Relaxed structures: Ba4CaZn

Films of Ba4CaZn were cut with (110) or (101) faces. Each has the bulk's composition, and bare surfaces. Indices refer to the conventional cell of the ordered crystal (P4/mmm). The in-plane lattice was held at the bulk's, and all atoms relaxed.

Ba4CaZn (P4/mmm), relaxed in AM05 (SIESTA):
{"group": "P4/mmm", "cell": {"a": 3.899, "c": 16.691}, "sites": [["Ba", "2g", 0, 0, 0.3862], ["Ba", "2h", 0.5, 0.5, 0.1837], ["Ca", "1a", 0, 0, 0], ["Zn", "1d", 0.5, 0.5, 0.5]]}

The (110) surface of Ba4CaZn (P4/mmm), 8.7 Å film, relaxed in r2SCAN (VASP):
18
Lattice="17.3319 0 0 0 5.9339 0 0 0 18.8231" pbc="T T F"
Ba 2.943 0 6.19
Ba 14.389 0 6.19
Ba 6.728 2.967 6.463
Ba 10.603 2.967 6.463
Zn 8.666 0 6.674
Ca 0 2.967 6.963
Ca 0 0 9.412
Ba 6.731 0 9.412
Ba 10.601 0 9.412
Ba 3.293 2.967 9.412
Zn 8.666 2.967 9.412
Ba 14.039 2.967 9.412
Ca 0 2.967 11.86
Zn 8.666 0 12.149
Ba 6.728 2.967 12.36
Ba 10.603 2.967 12.36
Ba 2.943 0 12.633
Ba 14.389 0 12.633

The (110) surface of Ba4CaZn (P4/mmm), 8.7 Å film, relaxed in PBEsol (VASP):
18
Lattice="16.4097 0 0 0 5.8079 0 0 0 18.8231" pbc="T T F"
Ba 2.809 0 6.288
Ba 13.601 0 6.288
Ba 6.316 2.904 6.509
Ba 10.093 2.904 6.509
Zn 8.205 0 6.74
Ca 0 2.904 7.016
Ca 0 0 9.412
Ba 6.306 0 9.412
Ba 10.104 0 9.412
Ba 3.145 2.904 9.412
Zn 8.205 2.904 9.412
Ba 13.265 2.904 9.412
Ca 0 2.904 11.807
Zn 8.205 0 12.083
Ba 6.316 2.904 12.314
Ba 10.093 2.904 12.314
Ba 2.809 0 12.536
Ba 13.601 0 12.536

The (110) surface of Ba4CaZn (P4/mmm), 8.7 Å film, relaxed in AM05 (SIESTA):
18
Lattice="16.725 0 0 0 5.5086 0 0 0 18.8231" pbc="T T F"
Ba 2.954 0 6.35
Ba 13.771 0 6.35
Ba 6.462 2.754 6.55
Ba 10.263 2.754 6.55
Zn 8.363 0 6.952
Ca 0 2.754 7.077
Ca 0 0 9.412
Ba 6.294 0 9.412
Ba 10.431 0 9.412
Ba 3.158 2.754 9.412
Zn 8.363 2.754 9.412
Ba 13.567 2.754 9.412
Ca 0 2.754 11.746
Zn 8.363 0 11.871
Ba 6.462 2.754 12.273
Ba 10.263 2.754 12.273
Ba 2.954 0 12.473
Ba 13.771 0 12.473

The (101) surface of Ba4CaZn (P4/mmm), 8.0 Å film, relaxed in r2SCAN (VASP):
12
Lattice="17.8318 0 0 0 4.1959 0 0 0 20.0855" pbc="T T F"
Ba 1.665 2.098 5.942
Ba 10.114 0 7.452
Ca 16.256 0 8.018
Ba 5.578 0 8.311
Zn 8.228 2.098 9.167
Ba 1.555 2.098 9.921
Ba 13.105 2.098 10.164
Zn 6.432 2.098 10.919
Ba 9.082 0 11.774
Ca 16.236 0 12.067
Ba 4.546 0 12.634
Ba 12.995 2.098 14.144

The (101) surface of Ba4CaZn (P4/mmm), 8.0 Å film, relaxed in PBEsol (VASP):
12
Lattice="16.9158 0 0 0 4.1068 0 0 0 20.0855" pbc="T T F"
Ba 1.635 2.053 6.065
Ba 9.662 0 7.308
Ca 15.453 0 8.125
Ba 5.33 0 8.311
Zn 7.945 2.053 9.196
Ba 1.663 2.053 10
Ba 12.244 2.053 10.086
Zn 5.962 2.053 10.89
Ba 8.577 0 11.775
Ca 15.37 0 11.961
Ba 4.245 0 12.777
Ba 12.272 2.053 14.02

The (101) surface of Ba4CaZn (P4/mmm), 8.0 Å film, relaxed in AM05 (SIESTA):
12
Lattice="17.1687 0 0 0 3.8952 0 0 0 20.0855" pbc="T T F"
Ba 1.88 1.948 6.514
Ba 9.764 0 7.271
Ca 15.926 0 8.283
Ba 5.227 0 8.589
Zn 7.936 1.948 9.088
Ba 12.452 1.948 9.807
Ba 1.663 1.948 10.279
Zn 6.179 1.948 10.997
Ba 8.888 0 11.496
Ca 15.357 0 11.803
Ba 4.351 0 12.815
Ba 12.235 1.948 13.571
